Relaxed structures: SrMoO4

Films of SrMoO4 with (001) faces were cut to different thicknesses. Each has the bulk's composition, and bare surfaces. The in-plane lattice was held at the bulk's, and all atoms relaxed.

The (001) surface of SrMoO4 (I41/a), 6.1 Å film, relaxed in PBE:
12
Lattice="5.4635 0 0 0 5.4635 0 0 0 18.0105" pbc="T T F"
O 4.293 0.85 6.561
O 1.171 4.614 6.561
Mo 0 0 7.562
Sr 2.732 2.732 7.576
O 0.882 1.301 8.475
O 4.581 4.163 8.475
O 3.614 1.301 9.536
O 1.85 4.163 9.536
Mo 2.732 0 10.449
Sr 0 2.732 10.435
O 1.561 0.85 11.45
O 3.902 4.614 11.45

The (001) surface of SrMoO4 (I41/a), 9.1 Å film, relaxed in PBE:
18
Lattice="5.4635 0 0 0 5.4635 0 0 0 21.0587" pbc="T T F"
O 4.265 0.834 6.548
O 1.199 4.629 6.548
Mo 0 0 7.536
Sr 2.732 2.732 7.568
O 0.836 1.307 8.47
O 4.628 4.157 8.47
O 3.506 1.283 9.558
O 1.957 4.18 9.558
Mo 2.732 0 10.529
Sr 0 2.732 10.529
O 1.448 0.774 11.501
O 4.015 4.689 11.501
O 4.039 1.896 12.589
O 1.425 3.567 12.589
Sr 0 0 13.49
Mo 2.732 2.732 13.523
O 1.897 1.533 14.51
O 3.566 3.931 14.51

The (001) surface of SrMoO4 (I41/a), 12.2 Å film, relaxed in PBE:
24
Lattice="5.4635 0 0 0 5.4635 0 0 0 24.1069" pbc="T T F"
O 4.267 0.836 6.549
O 1.197 4.628 6.549
Mo 0 0 7.537
Sr 2.732 2.732 7.569
O 0.838 1.303 8.474
O 4.626 4.16 8.474
O 3.501 1.302 9.555
O 1.963 4.161 9.555
Mo 2.732 0 10.514
Sr 0 2.732 10.52
O 1.447 0.735 11.504
O 4.017 4.729 11.504
O 4.017 1.997 12.603
O 1.447 3.466 12.603
Sr 0 0 13.587
Mo 2.732 2.732 13.593
O 1.963 1.43 14.552
O 3.501 4.034 14.552
O 4.626 1.429 15.632
O 0.838 4.035 15.632
Sr 2.732 0 16.538
Mo 0 2.732 16.57
O 1.197 1.896 17.558
O 4.267 3.568 17.558
